Relaxed structures: AgFeGa4Se8

Shear strain was applied to AgFeGa4Se8 between [010] and [100]. The strain is the decrease of the right angle between them, in hundredths of a radian. Indices refer to the conventional cell of the ordered crystal (C2). On the tetragonal axes of the simpler crystal in which Fe and Ag aren't told apart, [010] is of the type <100> and [100] is of the type <101>. Only the atoms relaxed in the strained cells.

AgFeGa4Se8 (C2), +2.25% shear strain between [010] and [100], spin-polarized, relaxed in PBE:
14
Lattice="-2.6701 6.4584 0.0017 2.8153 6.5167 -0.0018 -0.0503 -4.5686 -9.9214" pbc="T T T"
Se -1.537 3.88 -9.152
Ga -0.012 5.722 -8.709
Se 1.536 1.259 -7.898
Se 1.484 4.918 -6.83
Ga 0.06 0.374 -6.216
Se -1.344 2.346 -5.652
Fe 0.106 4.196 -4.97
Se -1.274 6.066 -4.263
Ga 0.165 8.034 -3.71
Se 1.438 3.516 -3.074
Se 1.64 7.174 -2.01
Ga -0.053 2.674 -1.215
Se -1.565 4.511 -0.762
Ag 0.046 6.461 -0.027

AgFeGa4Se8 (C2), +4.5% shear strain between [010] and [100], spin-polarized, relaxed in PBE:
14
Lattice="-2.597 6.4276 0.0016 2.8883 6.5476 -0.0019 -0.1017 -4.5686 -9.9214" pbc="T T T"
Se -1.474 3.872 -9.149
Ga 0.056 5.718 -8.712
Se 1.529 1.274 -7.891
Se 1.553 4.933 -6.821
Ga 0.055 0.375 -6.218
Se -1.331 2.349 -5.648
Fe 0.154 4.188 -4.98
Se -1.191 6.069 -4.261
Ga 0.266 8.036 -3.713
Se 1.461 3.529 -3.064
Se 1.737 7.188 -2.003
Ga -0.024 2.665 -1.216
Se -1.529 4.502 -0.759
Ag 0.117 6.432 -0.054

AgFeGa4Se8 (C2), +6.75% shear strain between [010] and [100], spin-polarized, relaxed in PBE:
14
Lattice="-2.5239 6.3967 0.0016 2.9613 6.5784 -0.0019 -0.1531 -4.5687 -9.9213" pbc="T T T"
Se -1.411 3.865 -9.146
Ga 0.125 5.715 -8.714
Se 1.522 1.29 -7.884
Se 1.622 4.949 -6.813
Ga 0.049 0.375 -6.221
Se -1.317 2.351 -5.644
Fe 0.202 4.18 -4.99
Se -1.108 6.072 -4.26
Ga 0.366 8.038 -3.715
Se 1.483 3.543 -3.054
Se 1.834 7.201 -1.995
Ga 0.004 2.656 -1.217
Se -1.492 4.492 -0.758
Ag 0.187 6.404 -0.08
